Relaxed structures: AgCNS

In AgCNS, one S atom in 8 was replaced by Se, Br or Bi. All runs used one cell of 32 atoms, in which the atoms and the lattice relaxed.

AgCNS (C2/c), relaxed in HSE06:
{"group": "C2/c", "cell": {"a": 9.441, "b": 8.034, "c": 8.312, "beta": 99.02}, "sites": [["Ag", "8f", 0.1033, 0.1514, 0.1013], ["C", "8f", 0.1472, 0.3924, 0.5983], ["N", "8f", 0.0607, 0.2993, 0.5392], ["S", "8f", 0.2314, 0.0269, 0.8166]]}

AgCNS (C2/c), relaxed in HISS (doubtful: it relaxed to a cell whose proportions differ from the given one's by over 8%):
{"group": "C2/c", "cell": {"a": 9.919, "b": 7.708, "c": 8.224, "beta": 102.69}, "sites": [["Ag", "8f", 0.1104, 0.149, 0.0948], ["C", "8f", 0.1565, 0.4013, 0.5734], ["N", "8f", 0.0722, 0.3038, 0.5145], ["S", "8f", 0.2242, 0.0414, 0.8374]]}

Se substituting for S in AgCNS (C2/c), 1 in 8, relaxed in PBEsol:
32
Lattice="0.0015 7.8455 -0.0032 -9.2334 -0.0018 0.2703 3.7673 -3.9252 7.6524" pbc="T T T"
N -4.044 1.532 0.352
N -8.627 5.497 0.514
C -3.289 0.763 0.814
Ag -3.928 4.984 0.946
Ag -8.418 1.087 1.038
C -7.885 4.704 0.958
S -2.255 -0.342 1.471
S -6.854 3.583 1.589
S -2.836 3.546 2.579
S -7.355 -0.356 2.668
Ag -1.186 1.098 3.113
C -1.786 4.66 3.192
C -6.347 0.761 3.345
Ag -5.808 4.994 3.279
N -1.026 5.443 3.619
N -5.617 1.545 3.82
N 0.149 2.384 4.122
N -4.479 -1.558 4.288
Ag 0.405 -1.153 4.527
C 0.893 3.174 4.57
C -3.721 -0.776 4.724
Ag -4.296 2.823 4.839
S 1.926 4.282 5.22
S -2.681 0.34 5.348
Se 1.356 0.437 6.282
S -3.216 4.274 6.448
Ag -1.506 -1.082 6.913
Ag 2.99 2.84 6.906
C 2.466 -0.78 7.02
C -2.198 3.164 7.122
N 3.2 -1.564 7.482
N -1.459 2.393 7.605

Se substituting for S in AgCNS (C2/c), 1 in 8, relaxed in r2SCAN (doubtful: it relaxed to a cell whose proportions differ from the given one's by over 8%):
32
Lattice="0.001 8.1248 -0.0013 -8.7321 -0.0014 0.0113 3.7921 -4.0631 8.1468" pbc="T T T"
N -3.905 1.622 0.392
N -8.233 5.731 0.41
Ag -7.923 1.14 0.845
Ag -3.657 5.197 0.837
C -3.186 0.859 0.901
C -7.53 4.948 0.911
S -2.194 -0.246 1.611
S -6.55 3.826 1.611
S -6.777 -0.261 2.465
S -2.503 3.787 2.478
C -5.813 0.863 3.182
C -1.499 4.899 3.155
Ag -1.07 1.163 3.271
Ag -5.436 5.208 3.298
N -0.776 5.674 3.638
N -5.12 1.644 3.698
N -4.19 -1.648 4.488
N 0.181 2.431 4.466
Ag 0.526 -1.216 4.789
Ag -3.885 2.899 4.907
C -3.476 -0.871 4.985
C 0.885 3.212 4.969
S -2.489 0.244 5.682
S 1.867 4.325 5.678
Se 1.585 0.335 6.51
S -2.752 4.317 6.537
Ag -1.269 -1.151 7.28
C 2.646 -0.888 7.3
C -1.776 3.208 7.262
Ag 3.027 2.937 7.354
N 3.342 -1.664 7.81
N -1.073 2.443 7.788

Bi substituting for S in AgCNS (C2/c), 1 in 8, spin-polarized, relaxed in PBEsol:
32
Lattice="-0.0496 8.2051 0.0083 -8.9698 0.0645 0.1765 3.7793 -4.1131 7.7457" pbc="T T T"
N -4.041 1.575 0.4
N -8.368 5.948 0.514
C -3.256 0.845 0.881
Ag -8.124 1.02 0.927
Ag -4.168 5.108 0.938
C -7.664 5.133 0.985
S -2.214 -0.241 1.558
S -6.671 3.994 1.644
S -6.916 -0.294 2.487
S -2.822 3.795 2.483
C -1.73 4.91 3.01
C -6.043 0.883 3.249
Ag -1.147 1.14 3.239
N -0.925 5.679 3.383
Ag -5.751 5.316 3.457
N -5.409 1.693 3.813
N 0.111 2.551 4.178
Ag 0.514 -1.217 4.3
N -4.347 -1.589 4.374
C 0.823 3.345 4.675
C -3.614 -0.793 4.829
Ag -4.189 3.043 4.837
S 1.815 4.438 5.406
S -2.595 0.321 5.476
Bi 1.302 0.553 6.27
S -2.978 4.456 6.345
Ag -1.028 -1.16 6.72
C -2.006 3.318 7.036
Ag 2.838 2.911 7.132
C 2.658 -0.965 7.181
N 3.396 -1.76 7.607
N -1.291 2.547 7.558

Bi substituting for S in AgCNS (C2/c), 1 in 8, spin-polarized, relaxed in r2SCAN:
32
Lattice="-0.0605 8.2776 0.0185 -8.8243 0.0781 0.0544 3.8364 -4.1449 8.0956" pbc="T T T"
N -4.015 1.642 0.44
N -8.257 6.027 0.485
C -3.259 0.897 0.927
Ag -7.942 1.095 0.918
Ag -3.996 5.229 0.898
C -7.577 5.209 0.964
S -2.244 -0.199 1.624
S -6.61 4.055 1.632
S -6.696 -0.241 2.459
S -2.685 3.869 2.488
C -1.63 4.988 3.069
C -5.851 0.935 3.244
Ag -1.125 1.204 3.305
Ag -5.6 5.35 3.456
N -0.863 5.763 3.482
N -5.246 1.744 3.826
N 0.142 2.55 4.412
N -4.23 -1.624 4.514
Ag 0.551 -1.234 4.539
C 0.833 3.343 4.921
C -3.538 -0.822 5.003
Ag -4.021 3.042 4.996
S -2.576 0.308 5.701
S 1.805 4.441 5.663
Bi 1.445 0.504 6.476
S -2.774 4.477 6.508
Ag -0.983 -1.184 6.998
C -1.824 3.341 7.227
C 2.774 -1.032 7.423
Ag 2.876 2.956 7.456
N -1.136 2.564 7.758
N 3.481 -1.823 7.885

Bi substituting for S in AgCNS (C2/c), 1 in 8, spin-polarized, relaxed in HSE06:
32
Lattice="-0.1115 8.3681 0.1193 -9.4168 0.1328 0.461 3.7586 -4.1189 8.0125" pbc="T T T"
N -4.189 1.66 0.502
Ag -8.267 1.122 0.939
N -8.913 6.164 0.914
C -3.425 0.941 0.996
Ag -4.265 5.345 1.166
C -8.168 5.393 1.362
S -2.382 -0.119 1.713
S -7.121 4.289 2.001
S -3.056 3.98 2.814
S -7.441 -0.103 2.928
Ag -1.353 1.359 3.387
C -1.946 5.079 3.354
C -6.506 1.031 3.681
N -1.148 5.828 3.732
Ag -6.199 5.661 3.797
N -5.837 1.806 4.224
N -0.006 2.625 4.484
Ag 0.417 -1.273 4.615
N -4.668 -1.539 4.771
C 0.724 3.395 4.96
C -3.918 -0.765 5.2
Ag -4.516 3.143 5.244
S 1.75 4.466 5.673
S -2.876 0.347 5.826
Bi 1.179 0.499 6.6
S -3.342 4.558 6.863
Ag -1.354 -1.136 7.09
C 2.61 -0.982 7.494
C -2.341 3.438 7.556
Ag 2.466 2.961 7.69
N 3.393 -1.742 7.865
N -1.617 2.678 8.044
